Tetragonal YZn2Ga2 from first principles

The starting structure is a calculated one from the Open Quantum Materials Database.

How was it computed?
The geometry is from PBEsol (420 eV cutoff) under symmetry constraints. Values from the hybrid HSE06 follow a separate relaxation.

Computing times, on virtual CPUs of a shared AMD EPYC server
Method | k-points | One run
PBEsol | 10×10×10 | 24 s on 1 CPU
r2SCAN | 10×10×10 | 68 s on 2 CPUs
HSE06 | 8×8×8 | 54 s on 6 CPUs
One run is the wall time to compute the 5-atom cell from scratch, at fixed geometry with those k-points, plus any analysis of its bands, orbitals and charges, which differs between methods.

The plasma energy is the unscreened one, from the bands' slopes on the Fermi surface, which was sampled on a fine grid of its own, and not on the k-mesh. It is not the plasmon's energy, which is shifted by transitions between bands. Among metals that have been measured, Drude fits to optical data mostly come within 10% of such values for simple and noble metals. They are up to about 40% lower for transition metals and their compounds, and lower still for strongly correlated ones. The mean over directions is a root mean square. The resistivity is only the part that phonons cause in a perfect, ordered crystal, by the Boltzmann equation with harmonic phonons and no thermal expansion. In tests, half of 74 compounds measured 1.1 to 2 times r2SCAN's value, or 1.2 to 2.1 times PBEsol's, in part from their defects. A quarter measured more, carbides often several times as much, and a few about a third less than was computed. The mean over directions is the inverse of the mean conductivity, and is near a polycrystal's value. HSE06 tends to make a metal's bands too wide and its moments too large, so a GGA is often nearer to measurement.

Where are the atoms?
The crystal is tetragonal (I4/mmm). Its primitive cell in POSCAR format:
YZn2Ga2
1.0
-4.0671 0 0
0 4.0671 0
2.0336 -2.0336 -5.3126
Zn Ga Y
2 2 1
Direct
0.6102 0.6102 0.2204
0.3898 0.3898 0.7796
0.75 0.25 0.5
0.25 0.75 0.5
0 0 0

What is known of its stability?
At 0 K, PBEsol finds no imaginary vibration in a supercell of 320 atoms.

What does the calculation predict?
Method | Formation energy (eV/atom) | Volume per atom (Å³) | Resistivity from phonons at 300 K (mean over directions), in μΩ cm | Drude plasma energy (mean over directions), in eV
PBEsol | −0.454 | 17.58 | 14.4 | 5.28
HSE06 | −0.457 | 18.30 | n/a | n/a

It has no band gap in PBEsol. It has none in HSE06 either.